Relaxed structures: FePd3

In FePd3, every Pd atom was replaced by Ni or Pt. Each began in the structure of FePd3, and the atoms and the lattice relaxed within its symmetry.

FePd3 (I4/mmm), spin-polarized, relaxed in PBEsol (VASP):
{"group": "I4/mmm", "cell": {"a": 3.831, "c": 7.614}, "sites": [["Fe", "2a", 0, 0, 0], ["Pd", "2b", 0, 0, 0.5], ["Pd", "4d", 0, 0.5, 0.25]]}

FePd3 (I4/mmm), spin-polarized, relaxed in LDA (our DFT code):
{"group": "I4/mmm", "cell": {"a": 3.79, "c": 7.555}, "sites": [["Fe", "2a", 0, 0, 0], ["Pd", "2b", 0, 0, 0.5], ["Pd", "4d", 0, 0.5, 0.25]]}

FeNi3 (I4/mmm), spin-polarized, relaxed in PBEsol (VASP):
{"group": "I4/mmm", "cell": {"a": 3.483, "c": 6.976}, "sites": [["Fe", "2a", 0, 0, 0], ["Ni", "2b", 0, 0, 0.5], ["Ni", "4d", 0, 0.5, 0.25]]}

FeNi3 (I4/mmm), spin-polarized, relaxed in LDA (our DFT code):
{"group": "I4/mmm", "cell": {"a": 3.442, "c": 6.896}, "sites": [["Fe", "2a", 0, 0, 0], ["Ni", "2b", 0, 0, 0.5], ["Ni", "4d", 0, 0.5, 0.25]]}

FeNi3 (I4/mmm), held on the lattice of FePd3, spin-polarized, relaxed in PBEsol (VASP):
{"group": "I4/mmm", "cell": {"a": 3.831, "c": 7.614}, "sites": [["Fe", "2a", 0, 0, 0], ["Ni", "2b", 0, 0, 0.5], ["Ni", "4d", 0, 0.5, 0.25]]}

FeNi3 (I4/mmm), held on the lattice of FePd3, spin-polarized, relaxed in LDA (our DFT code):
{"group": "I4/mmm", "cell": {"a": 3.791, "c": 7.553}, "sites": [["Fe", "2a", 0, 0, 0], ["Ni", "2b", 0, 0, 0.5], ["Ni", "4d", 0, 0.5, 0.25]]}
